Relaxed structures: Sn2Si4C3Ge3

In Sn2Si4C3Ge3, every Si atom was replaced by V, Hf, Ta or Pb. Each began in the structure of Sn2Si4C3Ge3, and the atoms and the lattice relaxed within its symmetry.

Sn2Si4C3Ge3 (P3m1), unstable to distortion according to a learned potential, relaxed in rev-vdW-DF2 (VASP) (doubtful):
{"group": "P3m1", "cell": {"a": 3.365, "c": 21.243}, "sites": [["C", "1a", 0, 0, 0.3137], ["C", "1b", "1/3", "2/3", 0.0557], ["C", "1c", "2/3", "1/3", 0.2005], ["Ge", "1a", 0, 0, 0.9179], ["Ge", "1b", "1/3", "2/3", 0.568], ["Ge", "1c", "2/3", "1/3", 0.7459], ["Si", "1a", 0, 0, 0.0319], ["Si", "1b", "1/3", "2/3", 0.6831], ["Si", "1c", "2/3", "1/3", 0.2898], ["Si", "1c", "2/3", "1/3", 0.8585], ["Sn", "1a", 0, 0, 0.4222], ["Sn", "1b", "1/3", "2/3", 0.1628]]}

Sn2Si4C3Ge3 (P3m1), unstable to distortion according to a learned potential, relaxed in r2SCAN+rVV10 (VASP):
{"group": "P3m1", "cell": {"a": 3.381, "c": 21.074}, "sites": [["C", "1a", 0, 0, 0.3112], ["C", "1b", "1/3", "2/3", 0.0534], ["C", "1c", "2/3", "1/3", 0.1973], ["Ge", "1a", 0, 0, 0.9157], ["Ge", "1b", "1/3", "2/3", 0.5756], ["Ge", "1c", "2/3", "1/3", 0.7496], ["Si", "1a", 0, 0, 0.0289], ["Si", "1b", "1/3", "2/3", 0.6906], ["Si", "1c", "2/3", "1/3", 0.2869], ["Si", "1c", "2/3", "1/3", 0.8611], ["Sn", "1a", 0, 0, 0.4194], ["Sn", "1b", "1/3", "2/3", 0.1604]]}

Sn2Si4C3Ge3 (P3m1), unstable to distortion according to a learned potential, relaxed in LDA (SIESTA):
{"group": "P3m1", "cell": {"a": 3.325, "c": 20.951}, "sites": [["C", "1a", 0, 0, 0.316], ["C", "1b", "1/3", "2/3", 0.0565], ["C", "1c", "2/3", "1/3", 0.202], ["Ge", "1a", 0, 0, 0.9181], ["Ge", "1b", "1/3", "2/3", 0.5636], ["Ge", "1c", "2/3", "1/3", 0.7438], ["Si", "1a", 0, 0, 0.0326], ["Si", "1b", "1/3", "2/3", 0.6798], ["Si", "1c", "2/3", "1/3", 0.2919], ["Si", "1c", "2/3", "1/3", 0.857], ["Sn", "1a", 0, 0, 0.4251], ["Sn", "1b", "1/3", "2/3", 0.1637]]}

Sn2V4C3Ge3 (P3m1), spin-polarized, unstable to distortion according to a learned potential, relaxed in LDA (SIESTA):
{"group": "P3m1", "cell": {"a": 3.139, "c": 22.501}, "sites": [["C", "1a", 0, 0, 0.3223], ["C", "1b", "1/3", "2/3", 0.068], ["C", "1c", "2/3", "1/3", 0.2111], ["Ge", "1a", 0, 0, 0.9286], ["Ge", "1b", "1/3", "2/3", 0.5496], ["Ge", "1c", "2/3", "1/3", 0.7392], ["Sn", "1a", 0, 0, 0.427], ["Sn", "1b", "1/3", "2/3", 0.1661], ["V", "1a", 0, 0, 0.0385], ["V", "1b", "1/3", "2/3", 0.6561], ["V", "1c", "2/3", "1/3", 0.2953], ["V", "1c", "2/3", "1/3", 0.848]]}

Sn2Hf4C3Ge3 (P3m1), unstable to distortion according to a learned potential, relaxed in LDA (SIESTA):
{"group": "P3m1", "cell": {"a": 3.322, "c": 24.135}, "sites": [["C", "1a", 0, 0, 0.3284], ["C", "1b", "1/3", "2/3", 0.08], ["C", "1c", "2/3", "1/3", 0.2053], ["Ge", "1a", 0, 0, 0.9347], ["Ge", "1b", "1/3", "2/3", 0.5392], ["Ge", "1c", "2/3", "1/3", 0.7368], ["Hf", "1a", 0, 0, 0.0457], ["Hf", "1b", "1/3", "2/3", 0.6486], ["Hf", "1c", "2/3", "1/3", 0.2953], ["Hf", "1c", "2/3", "1/3", 0.8455], ["Sn", "1a", 0, 0, 0.4196], ["Sn", "1b", "1/3", "2/3", 0.171]]}

Sn2Ta4C3Ge3 (P3m1), unstable to distortion according to a learned potential, relaxed in LDA (SIESTA):
{"group": "P3m1", "cell": {"a": 3.205, "c": 23.713}, "sites": [["C", "1a", 0, 0, 0.3282], ["C", "1b", "1/3", "2/3", 0.0743], ["C", "1c", "2/3", "1/3", 0.2084], ["Ge", "1a", 0, 0, 0.9302], ["Ge", "1b", "1/3", "2/3", 0.5447], ["Ge", "1c", "2/3", "1/3", 0.7376], ["Sn", "1a", 0, 0, 0.4281], ["Sn", "1b", "1/3", "2/3", 0.1688], ["Ta", "1a", 0, 0, 0.0392], ["Ta", "1b", "1/3", "2/3", 0.651], ["Ta", "1c", "2/3", "1/3", 0.2949], ["Ta", "1c", "2/3", "1/3", 0.8447]]}

Sn2Pb4C3Ge3 (P3m1), unstable to distortion according to a learned potential, relaxed in r2SCAN+rVV10 (VASP):
{"group": "P3m1", "cell": {"a": 3.614, "c": 24.65}, "sites": [["C", "1a", 0, 0, 0.3372], ["C", "1b", "1/3", "2/3", 0.0931], ["C", "1c", "2/3", "1/3", 0.2094], ["Ge", "1a", 0, 0, 0.9427], ["Ge", "1b", "1/3", "2/3", 0.494], ["Ge", "1c", "2/3", "1/3", 0.7245], ["Pb", "1a", 0, 0, 0.0569], ["Pb", "1b", "1/3", "2/3", 0.6345], ["Pb", "1c", "2/3", "1/3", 0.3021], ["Pb", "1c", "2/3", "1/3", 0.8512], ["Sn", "1a", 0, 0, 0.4241], ["Sn", "1b", "1/3", "2/3", 0.1803]]}

Sn2Pb4C3Ge3 (P3m1), unstable to distortion according to a learned potential, relaxed in LDA (SIESTA):
{"group": "P3m1", "cell": {"a": 3.588, "c": 24.379}, "sites": [["C", "1a", 0, 0, 0.3393], ["C", "1b", "1/3", "2/3", 0.0924], ["C", "1c", "2/3", "1/3", 0.2102], ["Ge", "1a", 0, 0, 0.9402], ["Ge", "1b", "1/3", "2/3", 0.4997], ["Ge", "1c", "2/3", "1/3", 0.7232], ["Pb", "1a", 0, 0, 0.0555], ["Pb", "1b", "1/3", "2/3", 0.6312], ["Pb", "1c", "2/3", "1/3", 0.3035], ["Pb", "1c", "2/3", "1/3", 0.8472], ["Sn", "1a", 0, 0, 0.4272], ["Sn", "1b", "1/3", "2/3", 0.1803]]}

Sn2V4C3Ge3 (P3m1), held on the lattice of Sn2Si4C3Ge3, spin-polarized, relaxed in rev-vdW-DF2 (VASP):
{"group": "P3m1", "cell": {"a": 3.371, "c": 21.215}, "sites": [["C", "1a", 0, 0, 0.3199], ["C", "1b", "1/3", "2/3", 0.0645], ["C", "1c", "2/3", "1/3", 0.2109], ["Ge", "1a", 0, 0, 0.9272], ["Ge", "1b", "1/3", "2/3", 0.5412], ["Ge", "1c", "2/3", "1/3", 0.7343], ["Sn", "1a", 0, 0, 0.4316], ["Sn", "1b", "1/3", "2/3", 0.1698], ["V", "1a", 0, 0, 0.0422], ["V", "1b", "1/3", "2/3", 0.6565], ["V", "1c", "2/3", "1/3", 0.3012], ["V", "1c", "2/3", "1/3", 0.8506]]}
